Relaxed structures: MnCo4

Films of MnCo4 were cut with (100), (110) or (101) faces. Each has the bulk's composition, and bare surfaces. Indices refer to the conventional cell of the ordered crystal (I4/m). On the cubic axes of the simpler crystal in which Mn and Co aren't told apart, (100) is of the type {310}, (110) is of the type {210} and (101) is of the type {531}. The in-plane lattice was held at the bulk's, and all atoms relaxed.

The (100) surface of MnCo4 (I4/m), 8.2 Å film, spin-polarized, relaxed in r2SCAN:
15
Lattice="3.7189 0 0 0 5.5487 0 0 0 20.6579" pbc="T T F"
Co 1.859 0.259 6.568
Mn 1.859 2.799 7.291
Co 0 4.513 7.254
Co 0 1.175 8.026
Co 1.859 4.969 8.743
Co 0 3.263 9.238
Co 1.859 1.728 9.702
Mn 0 0 10.329
Co 1.859 3.821 10.956
Co 0 2.286 11.42
Co 1.859 0.58 11.915
Co 0 4.374 12.632
Co 0 1.036 13.404
Mn 1.859 2.75 13.367
Co 1.859 5.289 14.09

The (100) surface of MnCo4 (I4/m), 8.2 Å film, spin-polarized, relaxed in PBEsol:
15
Lattice="3.4365 0 0 0 5.4702 0 0 0 20.6579" pbc="T T F"
Co 1.718 0.328 6.518
Co 0 4.446 7.136
Mn 1.718 2.697 7.417
Co 0 1.116 8.071
Co 1.718 4.946 8.698
Co 0 3.273 9.239
Co 1.718 1.656 9.785
Mn 0 0 10.329
Co 1.718 3.814 10.873
Co 0 2.197 11.419
Co 1.718 0.524 11.96
Co 0 4.354 12.587
Mn 1.718 2.774 13.24
Co 0 1.025 13.522
Co 1.718 5.143 14.14

The (101) surface of MnCo4 (I4/m), 8.7 Å film, spin-polarized, relaxed in r2SCAN:
15
Lattice="4.3406 -0.04 0 -0.7549 4.2746 0 0 0 21.1508" pbc="T T F"
Co 1.485 0.929 6.466
Co 3.604 0.011 6.982
Mn 0.611 3.053 7.421
Co 2.799 1.986 8.122
Co 0.646 0.91 8.759
Co 2.13 4.05 9.322
Co -0.041 3.005 9.957
Mn 2.129 1.833 10.575
Co -0.042 0.7 11.194
Co 1.373 3.89 11.828
Co 3.612 2.756 12.391
Co 1.459 1.68 13.029
Mn 3.647 0.612 13.73
Co 0.654 3.654 14.169
Co 2.773 2.736 14.684

The (101) surface of MnCo4 (I4/m), 8.7 Å film, spin-polarized, relaxed in PBEsol:
15
Lattice="4.2325 0 0 -0.6976 4.1746 0 0 0 21.1508" pbc="T T F"
Co 1.409 0.89 6.562
Co 2.811 4.137 7.111
Mn 0.688 2.948 7.601
Co 2.815 1.924 8.203
Co 0.686 0.833 8.842
Co 2.124 3.959 9.42
Co -0.012 2.884 10.001
Mn 2.093 1.812 10.575
Co -0.035 0.74 11.15
Co 1.364 3.839 11.731
Co 3.5 2.791 12.309
Co 1.37 1.7 12.948
Mn 3.498 0.676 13.55
Co 0.677 3.662 14.04
Co 2.777 2.734 14.589
